Relaxed structures: TiCoPtZn

In TiCoPtZn, every Co atom was replaced by Mn, Fe, Ru or Rh. Each began in the structure of TiCoPtZn, and the atoms and the lattice relaxed within its symmetry.

TiCoPtZn (I-4m2), spin-polarized, relaxed in PBEsol:
{"group": "I-4m2", "cell": {"a": 4.232, "c": 5.969}, "sites": [["Co", "2c", 0, 0.5, 0.25], ["Pt", "2d", 0, 0.5, 0.75], ["Ti", "2a", 0, 0, 0], ["Zn", "2b", 0, 0, 0.5]]}

TiRhPtZn (I-4m2), unstable to distortion according to a learned potential, relaxed in PBEsol:
{"group": "I-4m2", "cell": {"a": 4.426, "c": 5.775}, "sites": [["Pt", "2d", 0, 0.5, 0.75], ["Rh", "2c", 0, 0.5, 0.25], ["Ti", "2a", 0, 0, 0], ["Zn", "2b", 0, 0, 0.5]]}

TiRuPtZn (I-4m2), held on the lattice of TiCoPtZn, relaxed in PBEsol:
{"group": "I-4m2", "cell": {"a": 4.233, "c": 5.967}, "sites": [["Pt", "2d", 0, 0.5, 0.75], ["Ru", "2c", 0, 0.5, 0.25], ["Ti", "2a", 0, 0, 0], ["Zn", "2b", 0, 0, 0.5]]}
